Crystal record: Sc2TiNbAg4 (Pmm2)

This crystal was derived from ScNbAg2 (Pmm2; itself made from NbRh by substitution) by making a 1 + 1 superlattice of Nb and Ta (001) planes (on the ordered crystal's own axes), then replacing Ta by Ti.

Method
PBEsol: plane-wave DFT (VASP), gave the structure
PET-OMat-S: machine-learned potential, relaxed for itself
r2SCAN: meta-GGA DFT (VASP), relaxed for itself

Computing times, on virtual CPUs of a shared server
Method | k-points | One run
PBEsol (VASP) | 12×8×4 | 5.8 min on 8 CPUs
r2SCAN (VASP) | 12×8×4 | 10 min on 16 CPUs
PET-OMat-S | n/a | under 1 s on 1 CPU
One run is the wall time to compute the 8-atom cell from scratch, at fixed geometry with those k-points, plus any analysis of its bands, orbitals and charges, which differs between methods.

The density of states is a broadened average over interpolated bands, and can be 20% or more from the value at the Fermi level itself. The spins were started parallel, and another order may lie lower.

Structure
The crystal is orthorhombic, Pmm2 (No. 25), with a = 2.961 Å, b = 4.734 Å, c = 10.123 Å. Its sites are Sc 1a (0, 0, 0.4043), 1a (0, 0, 0.9049); Ti 1b (0, 1/2, 0.0994); Nb 1b (0, 1/2, 0.5949); Ag 1d (1/2, 1/2, 0.3353), 1d (1/2, 1/2, 0.8401), 1c (1/2, 0, 0.1588), 1c (1/2, 0, 0.6625).

Properties
Property | PBEsol | PET-OMat-S | r2SCAN
Formation energy (eV/atom) | 0.013 | 0.021 | n/a
Spin moment per atom (μB) | 0.17 | n/a | 0.21
Volume per atom (Å³) | 17.74 | 18.75 | 18.52
Bulk modulus (GPa) | n/a | 94 | n/a
Density of states at E_F (states/eV per atom) | 1.07 | n/a | 0.95

It has no band gap in PBEsol, and the states at the Fermi level are mainly Sc d, Ti d and Nb d.

Stability
At 0 K, PET-OMat-S finds no imaginary vibration in a supercell of 64 atoms.